Relaxed structures: In8PAs7

Hydrostatic pressure was applied to In8PAs7. The atoms and the lattice relaxed at each pressure.

In8PAs7 (I-42m), at 0.5 GPa, relaxed in PBEsol (VASP):
{"group": "I-42m", "cell": {"a": 6.051, "c": 24.167}, "sites": [["As", "2a", 0, 0, 0], ["As", "4e", 0, 0, 0.2512], ["As", "8h", 0, 0.5, 0.1239], ["In", "8i", 0.2447, 0.2447, 0.5609], ["In", "8i", 0.2471, 0.2471, 0.8131], ["P", "2b", 0, 0, 0.5]]}

In8PAs7 (I-42m), at 1 GPa, relaxed in PBEsol (VASP):
{"group": "I-42m", "cell": {"a": 6.034, "c": 24.1}, "sites": [["As", "2a", 0, 0, 0], ["As", "4e", 0, 0, 0.2513], ["As", "8h", 0, 0.5, 0.1239], ["In", "8i", 0.2447, 0.2447, 0.5609], ["In", "8i", 0.247, 0.247, 0.8131], ["P", "2b", 0, 0, 0.5]]}

In8PAs7 (I-42m), at 2 GPa, relaxed in PBEsol (VASP):
{"group": "I-42m", "cell": {"a": 6.003, "c": 23.973}, "sites": [["As", "2a", 0, 0, 0], ["As", "4e", 0, 0, 0.2514], ["As", "8h", 0, 0.5, 0.1239], ["In", "8i", 0.2446, 0.2446, 0.5609], ["In", "8i", 0.2467, 0.2467, 0.8131], ["P", "2b", 0, 0, 0.5]]}
